Relaxed structures: In

In pure In, one In atom in 32 was replaced by Ag, Hg or Pb. All runs used one cell of 32 atoms, in which the atoms and the lattice relaxed.

Ag substituting for In in In (Im-3m), 1 in 32, relaxed in PBE (VASP):
{"group": "Fm-3m", "cell": {"a": 15.201}, "sites": [["Ag", "4a", 0, 0, 0], ["In", "4b", 0, 0, 0.5], ["In", "8c", 0.25, 0.25, 0.25], ["In", "24d", 0, 0.25, 0.25], ["In", "24e", 0, 0, 0.2545], ["In", "32f", 0.1182, 0.1182, 0.1182], ["In", "32f", 0.127, 0.127, 0.373]]}

Hg substituting for In in In (Im-3m), 1 in 32, relaxed in PBE (VASP):
{"group": "Fm-3m", "cell": {"a": 15.253}, "sites": [["Hg", "4a", 0, 0, 0], ["In", "4b", 0, 0, 0.5], ["In", "8c", 0.25, 0.25, 0.25], ["In", "24d", 0, 0.25, 0.25], ["In", "24e", 0, 0, 0.2522], ["In", "32f", 0.123, 0.123, 0.123], ["In", "32f", 0.1257, 0.1257, 0.3743]]}
